Relaxed structures: HfZn2

In HfZn2, one Hf atom in 8 was replaced by Ti, V or Nb. All runs used one cell of 24 atoms, in which the atoms and the lattice relaxed.

Ti substituting for Hf in HfZn2 (Fd-3m), 1 in 8, spin-polarized, relaxed in PBEsol:
{"group": "P-43m", "cell": {"a": 7.21}, "sites": [["Hf", "3c", 0, 0.5, 0.5], ["Hf", "4e", 0.244, 0.244, 0.756], ["Ti", "1a", 0, 0, 0], ["Zn", "4e", 0.3754, 0.3754, 0.3754], ["Zn", "12i", 0.1252, 0.1252, 0.3748]]}

Nb substituting for Hf in HfZn2 (Fd-3m), 1 in 8, relaxed in PBEsol:
{"group": "P-43m", "cell": {"a": 7.208}, "sites": [["Hf", "3c", 0, 0.5, 0.5], ["Hf", "4e", 0.2457, 0.2457, 0.7543], ["Nb", "1a", 0, 0, 0], ["Zn", "4e", 0.375, 0.375, 0.375], ["Zn", "12i", 0.1244, 0.1244, 0.3733]]}
